Pd4BiAs2PBr4 (P1)

Pd4BiAs2PBr4 was derived from PdPBr (P212121; itself made from PdSe2 by substitution) by replacing 50% of the P by As in an ordered pattern, then making a 1 + 1 superlattice of P and Bi (010) planes (on the ordered crystal's own axes).

PBE: plane-wave DFT (VASP), gave the structure

Computing times, on virtual CPUs of a shared server
Method | k-points | One run
PBE (VASP) | 5×4×4 | 2.9 min on 4 CPUs
r2SCAN (VASP) | 5×4×4 | 4.4 min on 6 CPUs
One run is the wall time to compute the 12-atom cell from scratch, at fixed geometry with those k-points, plus any analysis of its bands, orbitals and charges, which differs between methods.

The density of states is a broadened average over interpolated bands, and can be 20% or more from the value at the Fermi level itself. The formation energy's elemental references include the Br2 molecule and orthorhombic P.

The crystal is triclinic (P1). Its primitive cell in extended XYZ format, in Å:
12
Lattice="0.0205 -6.0148 -0.0818 -7.0877 -0.0355 0.054 0.053 -0.0936 -6.7767" pbc="T T T"
Bi -6.356 -2.208 -5.828
As -0.441 -5.227 -4.063
As -2.988 -0.836 -0.918
P -3.872 -3.87 -2.824
Br -4.346 -5.33 -6.417
Br -2.648 -2.283 -4.174
Br -6.244 -0.9 -2.526
Br -0.817 -3.865 -0.628
Pd -4.291 -2.915 -0.788
Pd -2.786 -5.838 -3.27
Pd -6.143 -3.381 -3.341
Pd -1.154 -0.209 -6.051

Property | PBE
Formation energy (eV/atom) | −0.207
Volume per atom (Å³) | 24.07
Density of states within 0.4 eV of E_F (states/eV per atom) | 0.37

It has no band gap in PBE. The machine-learned potential PET-OMAD-S has no result, as it relaxes the crystal to another structure.